Relaxed structures: MgSc3Fe2

Films of MgSc3Fe2 with (110) faces were cut to different thicknesses. Each has the bulk's composition, and bare surfaces. Indices refer to the conventional cell of the ordered crystal (P4/mmm). The in-plane lattice was held at the bulk's, and all atoms relaxed.

The (110) surface of MgSc3Fe2 (P4/mmm), 4.4 Å film, relaxed in r2SCAN:
12
Lattice="10.7602 0 0 0 4.4566 0 0 0 15.1979" pbc="T T F"
Sc 0 2.228 5.864
Sc 3.095 2.228 6.493
Sc 7.666 2.228 6.493
Mg 5.38 0 6.58
Fe 1.244 0 7.297
Fe 9.516 0 7.297
Fe 1.244 2.228 7.901
Fe 9.516 2.228 7.901
Mg 5.38 2.228 8.618
Sc 3.095 0 8.705
Sc 7.666 0 8.705
Sc 0 0 9.334

The (110) surface of MgSc3Fe2 (P4/mmm), 4.4 Å film, relaxed in PBEsol:
12
Lattice="10.7543 0 0 0 4.3958 0 0 0 15.1979" pbc="T T F"
Sc 0 2.198 5.858
Sc 3.045 2.198 6.525
Sc 7.709 2.198 6.525
Mg 5.377 0 6.572
Fe 1.206 0 7.245
Fe 9.548 0 7.245
Fe 1.206 2.198 7.952
Fe 9.548 2.198 7.952
Mg 5.377 2.198 8.626
Sc 3.045 0 8.673
Sc 7.709 0 8.673
Sc 0 0 9.34

The (110) surface of MgSc3Fe2 (P4/mmm), 6.6 Å film, spin-polarized, relaxed in r2SCAN:
18
Lattice="10.7602 0 0 0 4.4566 0 0 0 17.3958" pbc="T T F"
Sc 0 2.228 6.332
Sc 3.141 2.228 6.346
Sc 7.619 2.228 6.346
Mg 5.38 0 6.404
Fe 1.653 0 6.65
Fe 9.107 0 6.65
Sc 0 0 8.698
Sc 3.262 0 8.698
Sc 7.499 0 8.698
Fe 1.657 2.228 8.698
Mg 5.38 2.228 8.698
Fe 9.103 2.228 8.698
Fe 1.653 0 10.746
Fe 9.107 0 10.746
Mg 5.38 0 10.992
Sc 3.141 2.228 11.049
Sc 7.619 2.228 11.049
Sc 0 2.228 11.064

The (110) surface of MgSc3Fe2 (P4/mmm), 6.6 Å film, spin-polarized, relaxed in PBEsol:
18
Lattice="10.7543 0 0 0 4.3958 0 0 0 17.3958" pbc="T T F"
Mg 5.377 0 6.439
Sc 0 2.198 6.401
Sc 2.986 2.198 6.439
Sc 7.768 2.198 6.439
Fe 1.481 0 6.736
Fe 9.273 0 6.736
Sc 0 0 8.698
Sc 3.126 0 8.698
Sc 7.629 0 8.698
Fe 1.632 2.198 8.698
Mg 5.377 2.198 8.698
Fe 9.122 2.198 8.698
Fe 1.481 0 10.66
Fe 9.273 0 10.66
Mg 5.377 0 10.957
Sc 0 2.198 10.994
Sc 2.986 2.198 10.957
Sc 7.768 2.198 10.957

The (110) surface of MgSc3Fe2 (P4/mmm), 8.8 Å film, spin-polarized, relaxed in r2SCAN:
24
Lattice="10.7602 0 0 0 4.4566 0 0 0 19.5937" pbc="T T F"
Sc 0 2.228 6.006
Sc 3.171 2.228 6.102
Sc 7.59 2.228 6.102
Mg 5.38 0 6.337
Fe 1.556 0 6.69
Fe 9.204 0 6.69
Fe 1.621 2.228 8.154
Fe 9.139 2.228 8.154
Mg 5.38 2.228 8.539
Sc 3.175 0 8.707
Sc 7.585 0 8.707
Sc 0 0 8.803
Sc 0 2.228 10.79
Sc 3.175 2.228 10.887
Sc 7.585 2.228 10.887
Mg 5.38 0 11.054
Fe 1.621 0 11.44
Fe 9.139 0 11.44
Fe 1.556 2.228 12.904
Fe 9.204 2.228 12.904
Mg 5.38 2.228 13.256
Sc 3.171 0 13.492
Sc 7.59 0 13.492
Sc 0 0 13.588

The (110) surface of MgSc3Fe2 (P4/mmm), 8.8 Å film, spin-polarized, relaxed in PBEsol:
24
Lattice="10.7543 0 0 0 4.3958 0 0 0 19.5937" pbc="T T F"
Sc 0 2.198 6.339
Mg 5.377 0 6.422
Sc 2.991 2.198 6.374
Sc 7.764 2.198 6.374
Fe 1.399 0 6.821
Fe 9.355 0 6.821
Fe 1.657 2.198 8.47
Fe 9.097 2.198 8.47
Mg 5.377 2.198 8.593
Sc 3.096 0 8.716
Sc 7.658 0 8.716
Sc 0 0 8.84
Sc 0 2.198 10.753
Sc 3.096 2.198 10.878
Sc 7.658 2.198 10.878
Mg 5.377 0 11.001
Fe 1.657 0 11.124
Fe 9.097 0 11.124
Fe 1.399 2.198 12.773
Fe 9.355 2.198 12.773
Sc 2.991 0 13.22
Sc 7.764 0 13.22
Mg 5.377 2.198 13.172
Sc 0 0 13.255
